Relaxed structures: LaPt3Si

In LaPt3Si, one Si atom in 6 was replaced by Ga or Ge. All runs used one cell of 30 atoms, in which the atoms and the lattice relaxed.

LaPt3Si (Pmm2), relaxed in r2SCAN:
{"group": "Pmm2", "cell": {"a": 4.136, "b": 4.145, "c": 5.465}, "sites": [["La", "1d", 0.5, 0.5, 0.6905], ["Pt", "1a", 0, 0, 0.5514], ["Pt", "1b", 0, 0.5, 0.1954], ["Pt", "1c", 0.5, 0, 0.1961], ["Si", "1a", 0, 0, 0.9749]]}

LaPt3Si (started in Pmm2), relaxed in PBEsol (doubtful: it relaxed to a cell whose proportions differ from the given one's by over 8%):
{"group": "P2", "cell": {"a": 4.089, "b": 5.457, "c": 4.098, "beta": 90.02}, "sites": [["La", "1d", 0.5, 0.6944, 0.5], ["Pt", "1a", 0, 0.5478, 0], ["Pt", "1b", 0, 0.1975, 0.5], ["Pt", "1c", 0.5, 0.1979, 0], ["Si", "1a", 0, 0.9706, 0]]}

Ga substituting for Si in LaPt3Si (Pmm2), 1 in 6, relaxed in r2SCAN:
30
Lattice="-4.1399 4.1489 -5.4842 -4.1399 4.1489 5.4842 4.1455 8.3033 0" pbc="T T T"
Pt -4.135 6.232 -4.444
Pt -2.067 8.301 -4.413
Pt 0 10.369 -4.444
Pt -4.14 4.149 -2.565
Pt -4.112 8.298 -2.443
Pt -0.023 8.303 -2.443
La -6.199 6.218 -1.721
La -2.077 6.219 -1.708
La -2.058 10.382 -1.708
La 2.065 10.383 -1.721
Ga -4.14 4.149 -0.169
Si -0.003 4.163 -0.132
Si -4.125 8.296 -0.131
Si -0.009 8.305 -0.131
Si -4.132 12.438 -0.132
Pt -6.202 8.303 1.042
Pt 2.068 8.298 1.042
Pt -2.03 4.155 1.138
Pt 0.004 6.23 1.079
Pt -4.133 6.263 1.134
Pt -2.067 8.301 1.093
Pt -0.001 10.338 1.134
Pt -4.138 10.371 1.079
Pt -2.104 12.446 1.138
Pt -4.14 4.149 3.013
Pt -4.148 8.317 3.042
Pt 0.014 8.284 3.042
La -2.066 6.225 3.78
La -2.068 10.377 3.78
Si -4.14 4.149 5.33

Ga substituting for Si in LaPt3Si (Pmm2), 1 in 6, relaxed in PBEsol (doubtful: it relaxed to a cell whose proportions differ from the given one's by over 8%):
30
Lattice="-4.0951 4.1024 -5.4707 -4.095 4.1024 5.4706 4.0996 8.2094 0" pbc="T T T"
Pt -4.09 6.164 -4.422
Pt -2.045 8.207 -4.395
Pt -0.001 10.25 -4.422
Pt -4.095 4.102 -2.578
Pt -4.068 8.205 -2.46
Pt -0.022 8.209 -2.46
La -6.132 6.15 -1.693
La -2.053 6.151 -1.681
La -2.038 10.264 -1.681
La 2.042 10.264 -1.693
Ga -4.095 4.102 -0.196
Si -0.008 4.117 -0.154
Si -4.079 8.198 -0.154
Si -0.011 8.216 -0.154
Si -4.083 12.297 -0.154
Pt -2.014 4.109 1.145
Pt -4.09 6.186 1.141
Pt 0.004 6.161 1.085
Pt -6.133 8.209 1.05
Pt -2.045 8.207 1.101
Pt 2.043 8.206 1.05
Pt -0.001 10.228 1.141
Pt -4.094 10.253 1.085
Pt -2.077 12.305 1.145
Pt -4.095 4.102 2.988
Pt -4.104 8.223 3.013
Pt 0.013 8.192 3.013
La -2.043 6.155 3.795
La -2.047 10.259 3.795
Si -4.095 4.102 5.297

Ge substituting for Si in LaPt3Si (Pmm2), 1 in 6, relaxed in r2SCAN:
30
Lattice="-4.139 4.1479 -5.4885 -4.139 4.1479 5.4885 4.1393 8.2961 0" pbc="T T T"
Pt -4.133 6.233 -4.438
Pt -2.069 8.296 -4.413
Pt -0.006 10.359 -4.438
Pt -4.139 4.148 -2.56
Pt -4.129 8.295 -2.453
Pt -0.01 8.297 -2.453
La -6.203 6.22 -1.707
La -2.072 6.221 -1.708
La -2.066 10.371 -1.708
La 2.065 10.372 -1.707
Ge -4.139 4.148 -0.175
Si -0.004 4.163 -0.136
Si -4.123 8.292 -0.138
Si -0.015 8.299 -0.138
Si -4.135 12.428 -0.136
Pt -2.039 4.154 1.123
Pt 0.007 6.229 1.078
Pt -4.137 6.251 1.117
Pt -6.199 8.297 1.052
Pt -2.069 8.296 1.088
Pt 2.061 8.294 1.052
Pt -0.002 10.341 1.117
Pt -4.146 10.363 1.078
Pt -2.1 12.437 1.123
Pt -4.139 4.148 3.037
Pt -4.146 8.3 3.038
Pt 0.008 8.291 3.038
La -2.067 6.222 3.789
La -2.072 10.37 3.789
Si -4.139 4.148 5.351

Ge substituting for Si in LaPt3Si (Pmm2), 1 in 6, relaxed in PBEsol (doubtful: it relaxed to a cell whose proportions differ from the given one's by over 8%):
30
Lattice="-4.0919 4.1004 -5.4765 -4.0918 4.1003 5.4764 4.0945 8.2034 0" pbc="T T T"
Pt -4.086 6.161 -4.417
Pt -2.045 8.202 -4.396
Pt -0.003 10.243 -4.417
Pt -4.092 4.1 -2.569
Pt -4.079 8.2 -2.469
Pt -0.01 8.204 -2.469
La -6.133 6.15 -1.682
La -2.047 6.152 -1.682
La -2.042 10.253 -1.682
La 2.044 10.254 -1.682
Ge -4.092 4.1 -0.197
Si -0.004 4.116 -0.159
Si -4.075 8.198 -0.16
Si -0.014 8.206 -0.16
Si -4.085 12.288 -0.159
Pt -2.019 4.107 1.13
Pt -4.089 6.176 1.125
Pt 0.007 6.158 1.087
Pt -6.129 8.203 1.06
Pt -2.045 8.202 1.098
Pt 2.039 8.201 1.06
Pt -4.096 10.246 1.087
Pt 0 10.228 1.125
Pt -2.071 12.298 1.13
Pt -4.092 4.1 3.009
Pt -4.099 8.207 3.01
Pt 0.01 8.197 3.011
La -2.042 6.151 3.804
La -2.047 10.253 3.804
Si -4.092 4.1 5.315
